Relaxed structures: Sr2In3

In Sr2In3, one In atom in 18 (site 1 of 3) was replaced by Hg or Pb. All runs used one cell of 30 atoms, in which the atoms and the lattice relaxed.

Sr2In3 (C2/m), relaxed in PBEsol:
{"group": "C2/m", "cell": {"a": 10.988, "b": 11.03, "c": 5.172, "beta": 90.04}, "sites": [["In", "4f", 0.25, 0.25, 0.5], ["In", "4h", 0, 0.3682, 0.5], ["In", "4i", 0.1321, 0, 0.5003], ["Sr", "4g", 0, 0.1737, 0], ["Sr", "4i", 0.1736, 0.5, 0.9998]]}

Hg substituting for In (site 1 of 3) in Sr2In3 (C2/m), 1 in 18, relaxed in PBEsol:
{"group": "P-1", "cell": {"a": 9.34, "b": 9.347, "c": 12.131, "alpha": 72.68, "beta": 72.72, "gamma": 72.45}, "sites": [["Hg", "1e", 0.5, 0.5, 0], ["In", "1a", 0, 0, 0], ["In", "2i", 0.1215, 0.6243, 0.7445], ["In", "2i", 0.131, 0.3676, 0.5001], ["In", "2i", 0.1699, 0.1701, 0.3297], ["In", "2i", 0.2016, 0.9655, 0.1678], ["In", "2i", 0.2149, 0.7073, 0.9215], ["In", "2i", 0.3336, 0.3331, 0.6673], ["In", "2i", 0.4549, 0.9569, 0.412], ["In", "2i", 0.4642, 0.6999, 0.163], ["Sr", "2i", 0.106, 0.6119, 0.2175], ["Sr", "2i", 0.161, 0.0067, 0.6683], ["Sr", "2i", 0.1719, 0.326, 0.998], ["Sr", "2i", 0.2281, 0.7215, 0.4478], ["Sr", "2i", 0.4384, 0.9468, 0.8844], ["Sr", "2i", 0.4938, 0.3412, 0.3342]]}

Hg substituting for In (site 1 of 3) in Sr2In3 (C2/m), 1 in 18, relaxed in r2SCAN:
{"group": "P-1", "cell": {"a": 9.454, "b": 9.463, "c": 12.275, "alpha": 72.8, "beta": 72.85, "gamma": 72.43}, "sites": [["Hg", "1e", 0.5, 0.5, 0], ["In", "1a", 0, 0, 0], ["In", "2i", 0.1202, 0.6249, 0.7449], ["In", "2i", 0.1305, 0.3681, 0.499], ["In", "2i", 0.168, 0.1685, 0.3318], ["In", "2i", 0.2021, 0.9666, 0.1683], ["In", "2i", 0.2143, 0.7074, 0.9213], ["In", "2i", 0.3333, 0.3334, 0.6663], ["In", "2i", 0.4546, 0.9581, 0.4117], ["In", "2i", 0.4634, 0.7007, 0.1632], ["Sr", "2i", 0.1046, 0.6143, 0.2177], ["Sr", "2i", 0.1617, 0.0068, 0.6687], ["Sr", "2i", 0.1714, 0.3266, 0.9967], ["Sr", "2i", 0.2294, 0.7202, 0.4478], ["Sr", "2i", 0.4364, 0.9485, 0.8849], ["Sr", "2i", 0.495, 0.3416, 0.3349]]}

Pb substituting for In (site 1 of 3) in Sr2In3 (C2/m), 1 in 18, relaxed in PBEsol:
{"group": "P-1", "cell": {"a": 9.355, "b": 9.378, "c": 12.199, "alpha": 72.28, "beta": 72.42, "gamma": 72.44}, "sites": [["In", "1h", 0.5, 0.5, 0.5], ["In", "2i", 0.1235, 0.6157, 0.2459], ["In", "2i", 0.1282, 0.3664, 0.0018], ["In", "2i", 0.1663, 0.171, 0.8348], ["In", "2i", 0.2115, 0.9638, 0.6775], ["In", "2i", 0.2201, 0.6954, 0.4182], ["In", "2i", 0.3325, 0.3313, 0.1644], ["In", "2i", 0.4559, 0.9583, 0.9098], ["In", "2i", 0.4723, 0.6999, 0.6687], ["Pb", "1b", 0, 0, 0.5], ["Sr", "2i", 0.1089, 0.617, 0.7154], ["Sr", "2i", 0.1586, 0.0038, 0.1709], ["Sr", "2i", 0.168, 0.3194, 0.5024], ["Sr", "2i", 0.2271, 0.7195, 0.9522], ["Sr", "2i", 0.4305, 0.943, 0.389], ["Sr", "2i", 0.49, 0.3397, 0.8368]]}

Pb substituting for In (site 1 of 3) in Sr2In3 (C2/m), 1 in 18, relaxed in r2SCAN:
{"group": "P-1", "cell": {"a": 9.473, "b": 9.488, "c": 12.339, "alpha": 72.45, "beta": 72.53, "gamma": 72.4}, "sites": [["In", "1h", 0.5, 0.5, 0.5], ["In", "2i", 0.1234, 0.6158, 0.2464], ["In", "2i", 0.128, 0.3667, 0.0014], ["In", "2i", 0.1662, 0.171, 0.8354], ["In", "2i", 0.2127, 0.9642, 0.6788], ["In", "2i", 0.2219, 0.6931, 0.4181], ["In", "2i", 0.3306, 0.3302, 0.1656], ["In", "2i", 0.4557, 0.9584, 0.9098], ["In", "2i", 0.4721, 0.7005, 0.6697], ["Pb", "1b", 0, 0, 0.5], ["Sr", "2i", 0.1084, 0.6183, 0.7154], ["Sr", "2i", 0.159, 0.0037, 0.1726], ["Sr", "2i", 0.1667, 0.3186, 0.5016], ["Sr", "2i", 0.2265, 0.7192, 0.9526], ["Sr", "2i", 0.4291, 0.9432, 0.39], ["Sr", "2i", 0.4905, 0.3396, 0.8374]]}
